Relaxed structures: FePd7

One point defect at a time was put into FePd7: Pd vacancy (next to 12 Pd); Fe-on-Pd antisite (next to 12 Pd); Pd vacancy (next to 2 Fe and 10 Pd). The perfect cell has 32 atoms. Its lattice was held, and the atoms relaxed.

FePd7 (Fm-3m), spin-polarized, relaxed in r2SCAN+rVV10:
{"group": "Fm-3m", "cell": {"a": 7.741}, "sites": [["Fe", "4a", 0, 0, 0], ["Pd", "4b", 0, 0, 0.5], ["Pd", "24d", 0, 0.25, 0.25]]}

A neutral Pd vacancy (next to 12 Pd) in FePd7 (Fm-3m), 32-atom cell, spin-polarized, relaxed in r2SCAN:
{"group": "Pm-3m", "cell": {"a": 7.775}, "sites": [["Fe", "1a", 0, 0, 0], ["Fe", "3c", 0, 0.5, 0.5], ["Pd", "3d", 0, 0, 0.5], ["Pd", "12i", 0, 0.2514, 0.2514], ["Pd", "12j", 0.254, 0.254, 0.5]]}

A neutral Pd vacancy (next to 12 Pd) in FePd7 (Fm-3m), 32-atom cell, spin-polarized, relaxed in PBEsol:
{"group": "Pm-3m", "cell": {"a": 7.708}, "sites": [["Fe", "1a", 0, 0, 0], ["Fe", "3c", 0, 0.5, 0.5], ["Pd", "3d", 0, 0, 0.5], ["Pd", "12i", 0, 0.2512, 0.2512], ["Pd", "12j", 0.2537, 0.2537, 0.5]]}

A neutral Pd vacancy (next to 12 Pd) in FePd7 (Fm-3m), 32-atom cell, spin-polarized, relaxed in r2SCAN+rVV10:
{"group": "Pm-3m", "cell": {"a": 7.741}, "sites": [["Fe", "1a", 0, 0, 0], ["Fe", "3c", 0, 0.5, 0.5], ["Pd", "3d", 0, 0, 0.5], ["Pd", "12i", 0, 0.2514, 0.2514], ["Pd", "12j", 0.2541, 0.2541, 0.5]]}

A neutral Fe-on-Pd antisite (next to 12 Pd) in FePd7 (Fm-3m), 32-atom cell, spin-polarized, relaxed in r2SCAN:
{"group": "Pm-3m", "cell": {"a": 7.775}, "sites": [["Fe", "1a", 0, 0, 0], ["Fe", "1b", 0.5, 0.5, 0.5], ["Fe", "3c", 0, 0.5, 0.5], ["Pd", "3d", 0, 0, 0.5], ["Pd", "12i", 0, 0.2509, 0.2509], ["Pd", "12j", 0.2533, 0.2533, 0.5]]}

A neutral Fe-on-Pd antisite (next to 12 Pd) in FePd7 (Fm-3m), 32-atom cell, spin-polarized, relaxed in PBEsol:
{"group": "Pm-3m", "cell": {"a": 7.708}, "sites": [["Fe", "1a", 0, 0, 0], ["Fe", "1b", 0.5, 0.5, 0.5], ["Fe", "3c", 0, 0.5, 0.5], ["Pd", "3d", 0, 0, 0.5], ["Pd", "12i", 0, 0.2508, 0.2508], ["Pd", "12j", 0.2531, 0.2531, 0.5]]}

A neutral Fe-on-Pd antisite (next to 12 Pd) in FePd7 (Fm-3m), 32-atom cell, spin-polarized, relaxed in r2SCAN+rVV10:
{"group": "Pm-3m", "cell": {"a": 7.741}, "sites": [["Fe", "1a", 0, 0, 0], ["Fe", "1b", 0.5, 0.5, 0.5], ["Fe", "3c", 0, 0.5, 0.5], ["Pd", "3d", 0, 0, 0.5], ["Pd", "12i", 0, 0.2509, 0.2509], ["Pd", "12j", 0.2532, 0.2532, 0.5]]}

A neutral Pd vacancy (next to 2 Fe and 10 Pd) in FePd7 (Fm-3m), 32-atom cell, spin-polarized, relaxed in r2SCAN:
{"group": "Cmmm", "cell": {"a": 10.996, "b": 10.996, "c": 7.775}, "sites": [["Fe", "4h", 0.2495, 0, 0.5], ["Fe", "4i", 0, 0.252, 0], ["Pd", "2a", 0, 0, 0], ["Pd", "2c", 0, 0.5, 0.5], ["Pd", "2d", 0, 0, 0.5], ["Pd", "4e", 0.25, 0.25, 0], ["Pd", "4f", 0.25, 0.25, 0.5], ["Pd", "4g", 0.2453, 0.5, 0], ["Pd", "4j", 0, 0.2517, 0.5], ["Pd", "16r", 0.1217, 0.3759, 0.2428], ["Pd", "16r", 0.1264, 0.1247, 0.25]]}

A neutral Pd vacancy (next to 2 Fe and 10 Pd) in FePd7 (Fm-3m), 32-atom cell, spin-polarized, relaxed in PBEsol:
{"group": "Cmmm", "cell": {"a": 10.901, "b": 10.901, "c": 7.708}, "sites": [["Fe", "4h", 0.2495, 0.5, 0.5], ["Fe", "4i", 0, 0.251, 0], ["Pd", "2a", 0, 0, 0], ["Pd", "2c", 0, 0.5, 0.5], ["Pd", "2d", 0, 0, 0.5], ["Pd", "4e", 0.25, 0.25, 0], ["Pd", "4f", 0.25, 0.25, 0.5], ["Pd", "4g", 0.2456, 0.5, 0], ["Pd", "4j", 0, 0.2515, 0.5], ["Pd", "16r", 0.122, 0.3761, 0.2437], ["Pd", "16r", 0.1262, 0.1249, 0.2499]]}

A neutral Pd vacancy (next to 2 Fe and 10 Pd) in FePd7 (Fm-3m), 32-atom cell, spin-polarized, relaxed in r2SCAN+rVV10:
{"group": "Cmmm", "cell": {"a": 10.947, "b": 10.947, "c": 7.741}, "sites": [["Fe", "4h", 0.2497, 0, 0.5], ["Fe", "4i", 0, 0.2521, 0], ["Pd", "2a", 0, 0, 0], ["Pd", "2c", 0, 0.5, 0.5], ["Pd", "2d", 0, 0, 0.5], ["Pd", "4e", 0.25, 0.25, 0], ["Pd", "4f", 0.25, 0.25, 0.5], ["Pd", "4g", 0.2453, 0.5, 0], ["Pd", "4j", 0, 0.2516, 0.5], ["Pd", "16r", 0.1218, 0.376, 0.2429], ["Pd", "16r", 0.1263, 0.1248, 0.2499]]}
